Si13C (Imm2)

The starting structure is that of Si (Fd-3m), with 1/14 of the Si replaced by C in one ordered arrangement.

Structure relaxed by r2SCAN in our DFT code. Relaxed separately: PBEsol (our DFT code) and the machine-learned potential MACE-MPA-0.

Computing times, on virtual CPUs of a shared AMD EPYC server
Method | k-points | One run
r2SCAN (our DFT code) | 7×7×7 | 2.8 min on 1 CPU
r2SCAN (VASP) | 7×7×7 | not given
PBEsol (our DFT code) | 7×7×7 | 88 s on 1 CPU
mBEEF (VASP) | 7×7×7 | not given
r2SCAN (our DFT code, second run) | 7×7×7 | 91 s on 1 CPU
HSE06 (our DFT code) | 3×3×3 | 91 s on 1 CPU
MACE-MPA-0 | n/a | under 1 s on 1 CPU
One run is the wall time to compute the 14-atom cell from scratch, at fixed geometry with those k-points, plus any analysis of its bands, orbitals and charges, which differs between methods. Semilocal runs correct the energies, forces and stresses of HSE06 (our DFT code) for a coarse k-mesh, and a single run's time leaves them out.

The formation energy's elemental references include diamond-cubic C. The hardness isn't simulated, but is estimated as 0.151 times the shear modulus, by Teter's empirical rule. In tests on known covalent crystals, that was typically within 20% of the measured hardness, and at times 50% off. It leaves out the hardening of real samples by alloying, dopants and other defects.

The crystal is orthorhombic (Imm2). Its primitive cell in fractional coordinates:
a, b, c = 3.736, 5.278, 13.55 Å; α, β, γ = 101.23°, 82.08°, 90°
C 0.5 0.7657 0
Si 0 0.5653 0
Si 0.9353 0.3191 0.1294
Si 0.4412 0.0432 0.1176
Si 0.3642 0.8845 0.2717
Si 0.8598 0.6277 0.2805
Si 0.7854 0.4605 0.4291
Si 0.289 0.1997 0.422
Si 0.2146 0.0314 0.5709
Si 0.711 0.7777 0.578
Si 0.6358 0.6128 0.7283
Si 0.1403 0.3472 0.7195
Si 0.0647 0.1897 0.8706
Si 0.5588 0.9256 0.8824

At 0 K, PBEsol finds no imaginary vibration at the zone centre. In r2SCAN it is unstable against its elements.

Method | Formation energy (eV/atom) | Bulk modulus (GPa) | Vickers hardness estimate (GPa) | Shear modulus (GPa)
r2SCAN | 0.091 | n/a | n/a | n/a
PBEsol | 0.087 | 99 | 9.8 | 65
MACE-MPA-0 | 0.111 | 78 | 6.8 | 45